Relaxed structures from a DFT study of Sr on C's site in SiC (F-43m)

They can include metastable forms and reference structures, such as a clean host or a free molecule. Learned potentials proposed many of the starting structures, and made any amorphous part.

A periodic cell (C35Si36Sr), relaxed in r2SCAN:
72
Lattice="0 -4.3567 8.7134 8.7134 0 4.3567 -4.3567 8.7134 0" pbc="T T T"
Sr 0.243 1.084 1.104
C -1.133 3.308 1.094
Si 2.484 -0.044 2.208
Si -2.211 4.399 2.222
Si 0.033 6.506 2.174
Si -0.535 2.776 2.796
C 1.127 -1.008 3.199
C -1.124 1.077 3.312
C 3.366 1.122 3.313
C 1.153 3.274 3.306
C 3.281 5.37 3.255
C -1.093 5.506 3.274
C 1.049 7.607 3.26
Si 2.168 6.495 4.302
Si -2.163 6.582 4.349
Si 0.026 0.022 4.358
Si 4.394 -0.012 4.383
Si -2.193 2.249 4.395
Si 2.213 2.173 4.373
Si 6.502 2.2 4.351
Si -0.028 4.378 4.396
Si 4.376 4.35 4.351
C 3.295 3.267 5.448
C 1.106 5.442 5.433
C -3.256 5.457 5.433
C 5.452 5.472 5.437
C 3.289 -1.088 5.461
C 1.114 1.079 5.463
C 5.463 1.097 5.465
C -1.079 3.275 5.521
C 3.214 7.591 5.452
Si 0.02 -2.192 6.536
Si -2.157 4.372 6.547
Si 2.209 4.366 6.524
Si 0.06 6.539 6.509
Si 4.371 6.561 6.507
Si 2.207 -0.027 6.558
Si 6.501 -0.01 6.558
Si 0.02 2.18 6.554
Si 4.355 2.187 6.551
C 5.46 -1.092 7.635
C -1.049 1.068 7.633
C 3.291 1.062 7.628
C -3.194 3.252 7.6
C 1.137 3.256 7.603
C 5.399 3.283 7.631
C -0.991 5.428 7.569
C 3.29 5.48 7.608
C 1.13 -1.166 7.689
Si 2.469 -2.153 8.68
Si 6.567 -2.169 8.712
Si 0.026 -0.016 8.738
Si 4.416 0.026 8.719
Si -2.146 2.174 8.702
Si 2.202 2.16 8.685
Si 0.067 4.341 8.673
Si 4.342 4.37 8.695
C -0.986 3.216 9.749
C 3.27 3.254 9.725
C 5.47 -3.275 9.784
C 3.372 -1.057 9.824
C 7.665 -1.084 9.802
C 1.129 1.056 9.807
C 5.473 1.105 9.814
Si 4.429 -2.165 10.897
Si 2.211 -0.041 10.886
Si 6.573 0.013 10.887
Si 4.324 2.155 10.867
Si 2.171 4.292 10.861
C 7.586 -3.248 11.947
C 5.486 -1.069 11.975
Si 3.824 3.757 12.462

A periodic cell (C35Si36Sr), relaxed in r2SCAN:
72
Lattice="0 -4.3567 8.7134 8.7134 0 4.3567 -4.3567 8.7134 0" pbc="T T T"
C -1.135 3.29 1.04
Sr 1.17 1.124 1.182
Si 2.181 4.328 2.172
Si -2.209 4.353 2.207
Si 0.032 6.479 2.187
Si 2.704 -0.546 2.707
Si -0.522 2.667 2.665
C 1.057 -1.117 3.299
C -1.102 1.038 3.294
C 3.276 1.108 3.274
C 1.117 3.258 3.277
C -1.103 5.441 3.273
C 3.259 5.382 3.263
C 1.086 7.602 3.26
Si 2.178 6.498 4.333
Si -0.001 -0.006 4.383
Si 4.385 -0.032 4.376
Si 2.171 2.169 4.372
Si 6.516 2.179 4.35
Si -0.034 4.341 4.382
Si 4.347 4.333 4.352
Si -2.176 6.495 4.404
C 3.263 -1.097 5.44
C 1.091 1.087 5.448
C 3.259 3.259 5.441
C 1.077 5.439 5.442
C 5.452 1.085 5.457
C -1.104 3.251 5.486
C -3.281 5.417 5.467
C 5.426 5.442 5.452
C 3.239 7.586 5.497
Si -0.015 -2.179 6.528
Si 4.373 -2.159 6.544
Si 2.206 -0.001 6.54
Si 6.539 -0.011 6.543
Si -0.012 2.169 6.548
Si 4.344 2.19 6.536
Si -2.188 4.33 6.546
Si 2.166 4.352 6.53
Si 4.344 6.515 6.543
C 1.029 -1.077 7.597
C 5.488 -1.098 7.621
C -1.101 1.074 7.625
C 3.265 1.121 7.615
C -3.234 3.225 7.611
C 1.08 3.254 7.621
C 5.398 3.267 7.629
C -1.077 5.377 7.614
C 3.258 5.438 7.624
Si 2.663 -1.696 8.191
Si 6.542 -2.183 8.71
Si -0.016 -0.004 8.704
Si 4.359 -0.005 8.671
Si -2.188 2.147 8.716
Si 2.175 2.175 8.694
Si 6.506 2.204 8.733
Si 0.013 4.338 8.712
Si 4.329 4.345 8.707
C 5.442 -3.288 9.795
C 3.281 -1.105 9.834
C 7.617 -1.097 9.805
C 1.1 1.053 9.793
C 5.428 1.086 9.797
C -1.066 3.221 9.776
C 3.254 3.252 9.764
Si 4.376 -2.192 10.882
Si 6.521 -0.004 10.884
Si 4.31 2.159 10.884
Si 2.183 4.309 10.882
C 7.592 -3.226 11.958
C 5.441 -1.1 11.976
Si 3.873 3.878 12.599

A periodic cell (C35Si36Sr, charge +2), relaxed in r2SCAN:
72
Lattice="0 -4.3567 8.7134 8.7134 0 4.3567 -4.3567 8.7134 0" pbc="T T T"
C -1.152 3.312 1.041
Sr 1.043 1.023 1.284
Si -2.254 4.402 2.175
Si 0.03 6.489 2.165
Si 2.708 -0.543 2.673
Si -0.534 2.723 2.66
C 3.243 5.411 3.249
C 1.049 -1.083 3.273
C -1.112 1.088 3.274
C 3.268 1.104 3.268
C 1.104 3.264 3.265
C -1.112 5.446 3.256
C 1.081 7.62 3.252
Si 6.5 2.195 4.34
Si 4.332 4.346 4.334
Si 2.153 6.502 4.329
Si -0.017 0.019 4.373
Si 4.387 -0.009 4.383
Si 2.166 2.181 4.363
Si -0.038 4.371 4.39
Si -2.189 6.513 4.391
C 1.07 1.109 5.433
C 5.442 1.109 5.447
C 3.25 3.27 5.429
C -3.293 5.44 5.443
C 1.077 5.442 5.432
C 5.405 5.468 5.425
C 3.255 -1.088 5.452
C -1.112 3.276 5.473
C 3.232 7.619 5.463
Si -0.023 -2.165 6.5
Si 4.386 -2.156 6.511
Si 2.176 0.041 6.499
Si 6.515 0.022 6.525
Si -0.024 2.19 6.541
Si 4.334 2.2 6.524
Si -2.207 4.361 6.524
Si 2.167 4.354 6.526
Si 4.334 6.53 6.526
C 1.036 -1.068 7.585
C 5.46 -1.076 7.61
C -1.111 1.089 7.612
C 3.256 1.105 7.608
C -3.254 3.261 7.6
C 1.072 3.27 7.609
C 5.397 3.28 7.613
C -1.093 5.424 7.597
C 3.248 5.456 7.607
Si 2.577 -1.747 8.273
Si 6.533 -2.166 8.696
Si -0.024 0.021 8.699
Si 4.374 0.032 8.681
Si -2.198 2.165 8.698
Si 2.163 2.185 8.683
Si 6.484 2.224 8.74
Si 0.005 4.357 8.694
Si 4.32 4.364 8.694
C -1.068 3.234 9.748
C 5.427 -3.262 9.774
C 3.281 -1.08 9.817
C 7.606 -1.077 9.787
C 1.094 1.066 9.78
C 5.424 1.096 9.801
C 3.244 3.265 9.756
Si 2.15 4.34 10.844
Si 4.371 -2.182 10.877
Si 2.166 -0.006 10.874
Si 6.521 0.001 10.882
Si 4.302 2.164 10.857
C 7.584 -3.212 11.94
C 5.43 -1.087 11.965
Si 3.865 3.908 12.568

A periodic cell (C35Si36Sr, charge +1, atomic moments summing to 0.5 μB), relaxed in r2SCAN:
72
Lattice="0 -4.3567 8.7134 8.7134 0 4.3567 -4.3567 8.7134 0" pbc="T T T"
C -1.111 3.335 1.034
Sr 1.495 1.468 1.493
Si -2.221 4.432 2.171
Si 0.062 6.526 2.171
Si -0.507 2.726 2.645
Si 2.693 -0.522 2.686
C 3.28 5.469 3.249
C 1.057 -1.074 3.289
C -1.084 1.111 3.275
C 3.329 1.124 3.296
C 1.127 3.337 3.287
C -1.087 5.484 3.257
C 1.129 7.64 3.25
Si 6.548 2.204 4.326
Si 4.365 4.394 4.336
Si 2.188 6.542 4.341
Si 0.007 0.046 4.368
Si 4.436 0.014 4.388
Si -2.205 2.238 4.388
Si 2.205 2.228 4.385
Si -0.015 4.408 4.395
Si -2.176 6.532 4.403
C 3.281 -1.054 5.445
C 1.096 1.148 5.427
C 3.289 3.313 5.435
C 1.099 5.469 5.433
C 5.434 5.503 5.43
C 3.222 7.605 5.431
C 5.483 1.135 5.455
C -1.09 3.3 5.471
C -3.27 5.46 5.461
Si -0.017 -2.155 6.523
Si 4.415 -2.134 6.51
Si 6.573 0.03 6.513
Si 2.199 0.081 6.496
Si 0.001 2.222 6.541
Si 4.374 2.232 6.523
Si -2.195 4.366 6.548
Si 2.191 4.391 6.531
Si 4.338 6.576 6.513
C 5.493 -1.051 7.604
C 1.055 -1.026 7.578
C -1.084 1.124 7.613
C 3.282 1.154 7.6
C -3.27 3.236 7.563
C 1.099 3.3 7.612
C 5.43 3.314 7.618
C -1.062 5.437 7.595
C 3.276 5.48 7.615
Si 2.654 -1.673 8.176
Si 6.557 -2.138 8.695
Si 0.003 0.053 8.692
Si 4.407 0.065 8.661
Si -2.19 2.211 8.687
Si 2.196 2.225 8.69
Si 0.024 4.388 8.698
Si 4.347 4.39 8.707
C 5.447 -3.237 9.768
C 3.313 -1.034 9.794
C 7.633 -1.05 9.79
C 1.118 1.105 9.776
C 5.451 1.114 9.786
C -1.057 3.276 9.765
C 3.269 3.292 9.783
Si 4.419 -2.143 10.876
Si 6.547 0.036 10.879
Si 2.207 0.063 10.878
Si 4.356 2.194 10.861
Si 2.178 4.381 10.853
C 7.566 -3.232 11.903
C 5.46 -1.049 11.971
Si 4.253 4.299 12.943

A periodic cell (C71Si72Sr, charge +1, atomic moments summing to 0.5 μB), relaxed in r2SCAN:
144
Lattice="-8.7134 -6.535 6.535 -8.7134 -6.535 -6.535 8.7134 -6.535 6.535" pbc="T T T"
Si -6.043 -7.07 -3.863
C -7.653 -7.651 -3.233
C -5.413 -5.439 -3.227
Si -10.872 -8.704 -2.186
Si -6.522 -8.772 -2.119
Si -4.308 -6.564 -2.121
Si -8.709 -6.536 -2.145
C -9.804 -11.977 -1.083
C -5.442 -11.982 -1.082
C -11.949 -9.796 -1.096
C -7.633 -9.825 -1.064
C -3.265 -9.805 -1.086
C -9.796 -7.622 -1.079
C -5.444 -7.637 -1.053
C -3.251 -5.445 -1.07
Si -13.043 -13.072 0.003
Si -8.717 -13.057 0.012
Si -10.878 -10.886 0.001
Si -6.531 -10.905 0.013
Si -2.182 -10.908 -0.012
Si -8.716 -8.718 0.015
Si -4.351 -8.727 0.017
Si 0.001 -8.688 0.004
Si -6.537 -6.55 0.025
Si -2.166 -6.53 0.011
Si -4.364 -4.368 0.01
Si -2.2 -2.203 -0.01
C -9.804 -14.152 1.093
C -5.442 -14.152 1.09
C -11.973 -11.98 1.094
C -7.626 -11.981 1.091
C -3.259 -11.984 1.091
C -9.804 -9.807 1.095
C -5.442 -9.812 1.092
C -1.117 -9.771 1.06
C -7.626 -7.635 1.099
C -3.283 -7.602 1.088
C 1.089 -7.613 1.096
C -5.46 -5.447 1.091
C -1.081 -5.44 1.088
C -3.285 -3.285 1.082
C 1.091 -3.265 1.091
C -1.145 -1.149 1.093
Sr 1.457 -11.637 1.458
Si -10.877 -13.07 2.189
Si -6.533 -13.059 2.171
Si -2.183 -13.089 2.167
Si -13.021 -10.886 2.189
Si -8.712 -10.899 2.178
Si -4.361 -10.899 2.176
Si -10.884 -8.713 2.18
Si -6.534 -8.726 2.18
Si -2.228 -8.66 2.198
Si 2.184 -8.663 2.19
Si -8.713 -6.546 2.184
Si -4.372 -6.525 2.178
Si -0.004 -6.513 2.185
Si -2.174 -4.353 2.165
Si 2.176 -4.365 2.178
Si -0.014 -2.188 2.165
Si -0.527 -10.407 2.666
C -7.635 -14.137 3.248
C -3.255 -5.447 3.25
C -11.948 -14.169 3.279
C -3.267 -14.16 3.271
C -9.804 -11.979 3.271
C -5.44 -11.984 3.263
C -1.108 -12.017 3.3
C -11.976 -9.798 3.278
C -7.622 -9.826 3.253
C -3.296 -9.798 3.275
C 1.102 -9.773 3.309
C -9.806 -7.631 3.265
C -5.448 -7.624 3.262
C -1.094 -7.593 3.277
C 3.27 -7.615 3.277
C 1.088 -5.441 3.273
C -1.087 -3.271 3.265
C 3.272 -3.297 3.275
Si -6.524 -15.197 4.305
Si -8.716 -8.74 4.331
Si -6.547 -6.553 4.346
Si -4.313 -4.335 4.31
Si -10.87 -15.263 4.369
Si -8.714 -13.06 4.357
Si -4.352 -13.06 4.351
Si -10.884 -10.895 4.363
Si -6.534 -10.899 4.35
Si -2.222 -10.873 4.409
Si 2.185 -10.889 4.417
Si -4.378 -8.707 4.365
Si -0.018 -8.659 4.411
Si 4.354 -8.713 4.361
Si -2.184 -6.517 4.367
Si 2.179 -6.521 4.364
Si -0.005 -4.359 4.36
Si 4.367 -4.375 4.365
C -7.66 -16.306 5.418
C -5.446 -14.131 5.441
C -7.624 -11.978 5.445
C -9.803 -9.809 5.441
C -5.448 -9.809 5.45
C -7.621 -7.679 5.389
C -3.267 -7.627 5.447
C 5.436 -7.631 5.443
C -5.418 -5.483 5.424
C -9.797 -14.156 5.452
C -3.278 -11.986 5.466
C 1.092 -11.982 5.465
C -1.091 -9.794 5.478
C 3.27 -9.796 5.459
C 1.095 -7.599 5.468
Si -6.049 -16.939 6.007
Si -8.838 -6.662 6.413
Si -4.309 -15.2 6.512
Si -6.536 -13.053 6.531
Si -2.166 -13.062 6.544
Si -8.713 -10.89 6.529
Si -4.369 -10.896 6.543
Si -6.548 -8.723 6.521
Si 2.179 -8.703 6.548
Si 4.359 -6.537 6.535
Si -0.001 -10.885 6.557
Si -2.18 -8.706 6.553
C -5.413 -16.305 7.643
C -3.25 -14.143 7.63
C -5.454 -11.982 7.625
C -1.076 -11.984 7.631
C -3.251 -9.827 7.622
C 1.088 -9.793 7.627
C -5.414 -7.653 7.597
Si -4.36 -13.063 8.707
Si -2.169 -10.908 8.718
Si 2.172 -10.888 8.705
Si -4.301 -8.769 8.733
Si -0.006 -8.711 8.712
Si 4.363 -8.708 8.699
C -3.279 -11.988 9.788
C 1.091 -11.981 9.806
C -1.085 -9.808 9.8
C 3.268 -9.796 9.772
Si -2.198 -13.082 10.873
Si -0.014 -10.908 10.885
C -1.142 -11.982 11.927

A periodic cell (C35Si36Sr, charge +1, atomic moments summing to 0.5 μB), relaxed in r2SCAN:
72
Lattice="0 -4.3567 8.7134 8.7134 0 4.3567 -4.3567 8.7134 0" pbc="T T T"
Sr 1.372 0.49 0.837
C -1.148 3.346 1.075
Si -0.067 2.348 2.245
Si 2.179 4.343 2.186
Si -2.199 4.375 2.183
Si 0.055 6.465 2.194
Si 2.76 -0.504 2.753
C 1.093 -1.102 3.287
C -1.099 1.119 3.291
C 3.316 1.149 3.292
C 1.097 3.343 3.326
C -1.088 5.422 3.28
C 3.265 5.418 3.263
C 1.103 7.628 3.265
Si 0.009 0.036 4.347
Si 4.357 4.354 4.349
Si 4.42 0.014 4.407
Si -2.18 2.201 4.36
Si 2.177 2.223 4.351
Si 6.537 2.217 4.362
Si -0.002 4.37 4.391
Si -2.163 6.494 4.403
Si 2.161 6.493 4.358
C 1.098 1.124 5.42
C 3.277 3.282 5.446
C 5.432 5.462 5.444
C 3.274 -1.078 5.459
C 5.479 1.115 5.464
C -1.091 3.274 5.455
C -3.279 5.433 5.457
C 1.081 5.462 5.473
C 3.264 7.621 5.476
Si -0.007 -2.159 6.507
Si 4.383 -2.145 6.545
Si 2.19 0.053 6.5
Si 0.001 2.193 6.525
Si 4.367 2.207 6.535
Si -2.194 4.339 6.509
Si 2.188 4.365 6.535
Si 4.363 6.526 6.536
Si 6.564 0.037 6.551
C 5.482 -1.069 7.618
C 1.042 -1.029 7.562
C -1.081 1.096 7.604
C 3.278 1.114 7.609
C -3.28 3.218 7.578
C 1.091 3.268 7.609
C 5.445 3.283 7.624
C -1.093 5.413 7.622
C 3.274 5.457 7.621
Si 2.549 -1.73 8.31
Si 6.553 -2.156 8.695
Si -0.017 0.011 8.711
Si 4.4 0.038 8.682
Si -2.175 2.127 8.7
Si 2.178 2.18 8.689
Si 0.031 4.344 8.705
Si 4.352 4.357 8.695
C 5.436 -3.251 9.768
C 3.315 -1.053 9.818
C 7.633 -1.072 9.784
C 1.117 1.062 9.787
C 5.457 1.101 9.79
C -1.029 3.206 9.799
C 3.255 3.271 9.759
Si 4.327 2.131 10.834
Si 2.142 4.359 10.828
Si 4.388 -2.161 10.883
Si 6.543 0.009 10.879
C 7.59 -3.213 11.94
C 5.456 -1.074 11.97
Si 3.786 3.866 12.533

A periodic cell (C71Si72Sr, charge +1, atomic moments summing to 0.5 μB), relaxed in r2SCAN:
144
Lattice="-8.7134 -6.535 6.535 -8.7134 -6.535 -6.535 8.7134 -6.535 6.535" pbc="T T T"
Si -6.045 -7.032 -3.822
C -7.659 -7.661 -3.237
C -5.418 -5.416 -3.242
Si -10.869 -8.707 -2.185
Si -6.522 -8.773 -2.124
Si -4.31 -6.563 -2.128
C -5.441 -11.988 -1.081
C -11.947 -9.8 -1.093
C -7.632 -9.833 -1.067
C -3.265 -9.808 -1.087
C -9.797 -7.628 -1.081
C -5.443 -7.639 -1.057
C -3.254 -5.451 -1.069
Si -8.709 -13.072 0.008
Si -10.875 -10.897 -0.003
Si -6.53 -10.909 0.013
Si -2.181 -10.88 0.018
Si -8.716 -8.723 0.006
Si -4.349 -8.725 0.019
Si -0.014 -8.711 0.019
Si -6.538 -6.544 0.009
Si -2.17 -6.543 0.015
Si -4.369 -4.372 0.004
Si -2.227 -2.239 -0.014
Sr -15.964 -12.348 0.72
C -5.441 -14.158 1.091
C -11.971 -11.988 1.091
C -7.623 -11.987 1.093
C -3.258 -11.988 1.09
C -9.802 -9.814 1.091
C -5.44 -9.817 1.093
C -1.147 -9.747 1.091
C -7.621 -7.639 1.089
C -3.28 -7.612 1.096
C 1.092 -7.634 1.091
C -5.456 -5.452 1.091
C -1.076 -5.458 1.094
C -3.279 -3.297 1.096
C 1.093 -3.286 1.09
C -1.114 -1.127 1.124
Si -10.874 -13.082 2.184
Si -6.529 -13.065 2.17
Si -2.181 -13.062 2.197
Si -13.043 -10.897 2.181
Si -8.713 -10.909 2.171
Si -4.35 -10.897 2.182
Si -10.892 -8.726 2.166
Si -6.53 -8.729 2.169
Si -2.199 -8.694 2.194
Si 2.165 -8.711 2.198
Si -8.711 -6.547 2.159
Si -4.361 -6.534 2.171
Si 0.002 -6.545 2.19
Si -2.164 -4.371 2.173
Si 2.179 -4.385 2.189
Si 0.003 -2.212 2.18
Si -0.123 -10.774 2.304
C -7.632 -14.143 3.248
C -9.802 -7.636 3.237
C -11.945 -14.173 3.279
C -3.264 -14.167 3.27
C -9.802 -11.987 3.265
C -5.438 -11.988 3.263
C -1.143 -11.988 3.329
C -11.977 -9.808 3.27
C -7.616 -9.831 3.25
C -3.275 -9.804 3.276
C 1.093 -9.753 3.331
C -5.441 -7.637 3.261
C -1.089 -7.624 3.278
C 3.267 -7.626 3.267
C -3.25 -5.457 3.252
C 1.089 -5.457 3.277
C -1.083 -3.28 3.267
C 3.27 -3.306 3.277
Si -6.523 -15.202 4.302
Si -8.731 -8.772 4.305
Si -6.529 -6.546 4.304
Si -4.304 -4.335 4.304
Si -10.87 -15.264 4.371
Si -8.717 -13.072 4.357
Si -4.346 -13.061 4.353
Si -0.015 -13.062 4.368
Si -10.894 -10.913 4.352
Si -6.529 -10.911 4.35
Si -2.196 -10.886 4.383
Si 2.166 -10.881 4.37
Si -4.357 -8.723 4.356
Si -0.002 -8.694 4.386
Si 4.338 -8.727 4.352
Si -2.17 -6.541 4.357
Si 2.18 -6.54 4.368
Si -0.001 -4.375 4.363
Si 4.363 -4.376 4.37
C -9.819 -18.487 5.421
C -7.654 -16.32 5.417
C -5.443 -14.141 5.441
C -7.621 -11.99 5.442
C 1.092 -11.988 5.446
C -9.802 -9.84 5.442
C -5.441 -9.819 5.443
C -7.61 -7.666 5.407
C -3.262 -7.637 5.442
C 5.42 -7.637 5.441
C -5.41 -5.462 5.41
C -9.796 -14.161 5.452
C -3.278 -11.983 5.465
C -1.09 -9.802 5.456
C 3.268 -9.811 5.454
C 1.093 -7.61 5.468
C -1.09 -5.457 5.45
Si -6.043 -16.903 6.046
Si -9.239 -7.029 6.049
Si -4.302 -15.2 6.52
Si -6.538 -13.071 6.537
Si -2.166 -13.061 6.535
Si -8.712 -10.919 6.533
Si -4.359 -10.91 6.545
Si 0.004 -10.889 6.534
Si -6.526 -8.771 6.531
Si -2.171 -8.723 6.54
Si 2.182 -8.71 6.538
Si -4.306 -6.548 6.532
Si 4.353 -6.539 6.539
C -3.25 -14.142 7.63
C -5.455 -11.99 7.627
C -1.075 -11.982 7.622
C -3.251 -9.828 7.624
C 1.09 -9.8 7.621
C -5.407 -7.667 7.613
C -1.09 -7.628 7.623
C -5.414 -16.317 7.657
Si -4.368 -13.074 8.71
Si -2.164 -10.907 8.71
Si 2.179 -10.887 8.693
Si -4.306 -8.771 8.743
Si -0.001 -8.716 8.704
Si 4.363 -8.708 8.702
C -3.277 -11.983 9.787
C 1.092 -11.987 9.79
C -1.082 -9.81 9.797
C 3.27 -9.799 9.772
Si -2.221 -13.095 10.843
Si 0.003 -10.899 10.863

A periodic cell (C35Si36Sr, charge +1, atomic moments summing to 0.5 μB), relaxed in r2SCAN:
72
Lattice="0 -4.3567 8.7134 8.7134 0 4.3567 -4.3567 8.7134 0" pbc="T T T"
C -1.136 3.306 1.035
Sr 1.09 1.05 1.173
Si -2.236 4.391 2.176
Si 0.025 6.499 2.171
Si -0.516 2.688 2.646
Si 2.704 -0.52 2.682
C 3.251 5.397 3.243
C 1.074 7.623 3.246
C 1.052 -1.09 3.277
C -1.11 1.07 3.275
C 3.272 1.129 3.262
C 1.109 3.275 3.257
C -1.108 5.445 3.255
Si 6.509 2.194 4.332
Si 4.34 4.347 4.329
Si 2.179 6.523 4.309
Si -0.008 0.015 4.366
Si 4.38 -0.012 4.367
Si 2.169 2.191 4.355
Si -0.026 4.375 4.38
Si -2.18 6.517 4.385
C 3.26 -1.085 5.447
C 1.077 1.113 5.427
C 5.448 1.104 5.439
C 3.256 3.274 5.428
C -3.285 5.439 5.444
C 1.091 5.456 5.423
C 5.416 5.465 5.424
C -1.105 3.274 5.462
C 3.241 7.615 5.476
Si -0.019 -2.164 6.504
Si 4.392 -2.156 6.509
Si 2.184 0.038 6.502
Si 6.525 0.012 6.523
Si -0.017 2.193 6.534
Si 4.342 2.199 6.518
Si -2.195 4.355 6.522
Si 2.172 4.365 6.519
Si 4.34 6.534 6.524
C 1.037 -1.057 7.579
C 5.467 -1.075 7.61
C -1.102 1.092 7.607
C 3.261 1.116 7.601
C -3.235 3.254 7.596
C 1.078 3.275 7.603
C 5.404 3.279 7.61
C -1.074 5.41 7.588
C 3.258 5.458 7.607
Si 2.616 -1.723 8.22
Si 6.536 -2.168 8.694
Si -0.018 0.021 8.691
Si 4.376 0.035 8.675
Si -2.19 2.168 8.694
Si 2.168 2.19 8.676
Si 6.49 2.217 8.734
Si 0.012 4.358 8.696
Si 4.328 4.364 8.69
C 3.25 3.268 9.74
C 5.439 -3.269 9.777
C 3.281 -1.079 9.805
C 7.613 -1.077 9.785
C 1.092 1.076 9.777
C 5.427 1.104 9.798
C -1.072 3.243 9.754
Si 4.373 -2.178 10.864
Si 2.172 -0.004 10.864
Si 6.523 0.007 10.877
Si 4.299 2.182 10.872
Si 2.174 4.327 10.86
C 7.591 -3.207 11.941
C 5.435 -1.086 11.959
Si 3.851 3.881 12.554

A periodic cell (C71Si72Sr, charge +3, atomic moments summing to 0.6 μB), relaxed in r2SCAN:
144
Lattice="-8.7134 -6.535 6.535 -8.7134 -6.535 -6.535 8.7134 -6.535 6.535" pbc="T T T"
Si -6.002 -7.04 -3.86
C -7.633 -7.647 -3.242
C -5.43 -5.423 -3.24
Si -10.885 -8.713 -2.179
Si -6.519 -8.772 -2.117
Si -4.302 -6.552 -2.114
Si -8.712 -6.537 -2.126
C -9.809 -11.983 -1.082
C -5.444 -11.984 -1.081
C -11.974 -9.799 -1.093
C -7.634 -9.826 -1.068
C -3.268 -9.805 -1.087
C -9.803 -7.627 -1.084
C -5.444 -7.63 -1.06
C -3.251 -5.437 -1.067
Si -13.051 -13.065 -0.003
Si -8.718 -13.059 0.014
Si -10.892 -10.891 0
Si -6.534 -10.905 0.013
Si -2.215 -10.895 0.005
Si -8.716 -8.723 0.01
Si -4.358 -8.723 0.013
Si -6.537 -6.542 0.022
Si -2.165 -6.532 0.008
Si -4.37 -4.366 0.008
Si -2.235 -2.239 -0.016
C -9.806 -14.157 1.091
C -5.444 -14.16 1.094
C -11.984 -11.985 1.093
C -7.625 -11.983 1.092
C -3.277 -11.982 1.092
C -9.807 -9.808 1.091
C -5.444 -9.808 1.092
C -1.119 -9.78 1.063
C -7.627 -7.634 1.094
C -3.287 -7.602 1.083
C 1.086 -7.626 1.092
C -5.457 -5.443 1.095
C -1.081 -5.449 1.092
C -3.283 -3.286 1.1
C 1.089 -3.282 1.094
C -1.105 -1.105 1.097
Sr 0.839 -12.276 1.423
Si -8.717 -15.243 2.178
Si -4.361 -15.246 2.179
Si -10.883 -13.071 2.18
Si -6.537 -13.066 2.175
Si -2.223 -13.068 2.18
Si -13.053 -10.89 2.172
Si -8.717 -10.904 2.17
Si -4.374 -10.892 2.185
Si -10.899 -8.725 2.169
Si -6.53 -8.719 2.174
Si -2.245 -8.652 2.194
Si 2.183 -8.692 2.17
Si -8.71 -6.541 2.174
Si -4.37 -6.522 2.181
Si 0.003 -6.529 2.183
Si -2.171 -4.368 2.176
Si 2.177 -4.38 2.186
Si 0.002 -2.228 2.183
Si -0.481 -10.375 2.65
C -7.611 -9.827 3.25
C -5.444 -16.333 3.265
C -11.961 -14.168 3.274
C -3.265 -14.161 3.271
C -7.63 -14.144 3.254
C -9.806 -11.981 3.266
C -5.444 -11.987 3.268
C -1.108 -11.982 3.29
C -11.986 -9.807 3.269
C -3.29 -9.797 3.276
C 1.11 -9.784 3.293
C -9.806 -7.635 3.256
C -5.45 -7.623 3.267
C -1.092 -7.614 3.275
C 3.262 -7.625 3.268
C 1.086 -5.452 3.276
C -3.257 -5.449 3.256
C -1.09 -3.273 3.271
C 3.268 -3.295 3.274
Si -6.529 -15.211 4.32
Si -10.896 -10.902 4.348
Si -8.721 -8.782 4.297
Si 4.338 -8.726 4.348
Si -6.53 -6.527 4.332
Si -4.323 -4.345 4.324
Si -10.876 -15.258 4.366
Si -8.716 -13.067 4.352
Si -4.362 -13.071 4.356
Si -6.531 -10.906 4.356
Si -2.238 -10.872 4.42
Si 2.175 -10.897 4.396
Si -4.375 -8.704 4.369
Si -0.008 -8.654 4.428
Si -2.186 -6.524 4.368
Si 2.183 -6.529 4.362
Si -0.004 -4.37 4.365
Si 4.356 -4.371 4.368
C -9.826 -18.494 5.427
C -7.639 -16.297 5.404
C -5.445 -14.157 5.444
C -7.624 -11.986 5.442
C -9.804 -9.821 5.445
C -5.45 -9.81 5.45
C -7.6 -7.649 5.426
C -3.271 -7.626 5.449
C 5.426 -7.633 5.442
C -5.408 -5.458 5.405
C -9.802 -14.158 5.45
C -3.283 -11.993 5.464
C 1.089 -11.982 5.461
C -1.091 -9.798 5.469
C 3.262 -9.806 5.454
C 1.101 -7.603 5.471
Si -9.174 -6.996 6.04
Si -6.323 -17.21 6.314
Si -8.708 -15.225 6.53
Si -4.323 -15.216 6.522
Si -6.538 -13.07 6.529
Si -2.172 -13.068 6.545
Si -8.71 -10.911 6.533
Si -4.369 -10.902 6.544
Si -6.536 -8.753 6.541
Si -2.181 -8.704 6.547
Si 2.18 -8.712 6.549
Si 4.341 -6.541 6.538
Si 0.002 -10.888 6.555
C -5.41 -16.3 7.634
C -3.257 -14.147 7.628
C -5.456 -11.988 7.622
C -1.08 -11.987 7.628
C -3.249 -9.83 7.617
C 1.087 -9.798 7.63
C -5.424 -7.656 7.596
Si -4.369 -13.072 8.705
Si -2.164 -10.903 8.712
Si 2.176 -10.884 8.713
Si -4.299 -8.781 8.729
C -3.284 -11.976 9.786
C 1.087 -11.982 9.803
C -1.088 -9.808 9.802
Si -2.242 -13.09 10.833
Si 0.007 -10.886 10.868
